Ca2MgPAs (Cmc21)

The starting structure is a calculated one from the Open Quantum Materials Database.

Our DFT code relaxed the cell in HSE06, with our DFT code's soft PAW datasets, plane waves to 420 eV, Gaussian smearing of 0.02 eV. A copy was also relaxed with r2SCAN (our DFT code) and the machine-learned potential PET-MAD-S 1.6+D3(BJ).

Computing times, on virtual CPUs of a shared Intel Xeon server
Method | k-points | One run
HSE06 (our DFT code) | 6×3×6 | 2.6 min on 4 CPUs
HSE06 (VASP) | 4×2×4 | not given
r2SCAN (our DFT code) | 6×3×6 | 2.1 min on 1 CPU
r2SCAN+rVV10 (our DFT code) | 6×3×6 | 72 s on 1 CPU
OFR2 (VASP) | 6×3×6 | not given
HISS (our DFT code) | 3×2×3 | 86 s on 1 CPU
PET-MAD-S 1.6+D3(BJ) | n/a | under 1 s on 1 CPU
One run is the wall time to compute the 10-atom cell from scratch, at fixed geometry with those k-points, plus any analysis of its bands, orbitals and charges, which differs between methods. Semilocal runs correct the energies, forces and stresses of HSE06 (VASP) for a coarse k-mesh, and a single run's time leaves them out.

The formation energy's elemental references include orthorhombic P.

Band gap (eV): HSE06 gives 2.04, r2SCAN gives 1.70
Formation energy (eV/atom): HSE06 gives −1.188, r2SCAN gives −1.264, PET-MAD-S 1.6+D3(BJ) gives −1.286
Volume per atom (Å³): HSE06 gives 24.58, r2SCAN gives 24.50, PET-MAD-S 1.6+D3(BJ) gives 23.87
Bulk modulus (GPa): PET-MAD-S 1.6+D3(BJ) gives 51
Harmonic-mean electron mass (m_e): r2SCAN gives 0.380

In HSE06 the gap is indirect; the valence edge is mainly As p; the conduction edge is mainly Ca d.

At 0 K, PBEsol in our DFT code finds no imaginary vibration at the zone centre.

data_Ca2MgPAs
_symmetry_space_group_name_H-M 'Cmc21'
_symmetry_Int_Tables_number 36
_cell_length_a 4.219
_cell_length_b 15.95
_cell_length_c 7.305
_cell_angle_alpha 90
_cell_angle_beta 90
_cell_angle_gamma 90
loop_
_atom_site_label
_atom_site_fract_x
_atom_site_fract_y
_atom_site_fract_z
Mg1 0 0.4017 0.1588
P1 0 0.1756 0.7477
Ca1 0 0.039 0.001
Ca2 0 0.2056 0.3528
As1 0 0.5627 0.2963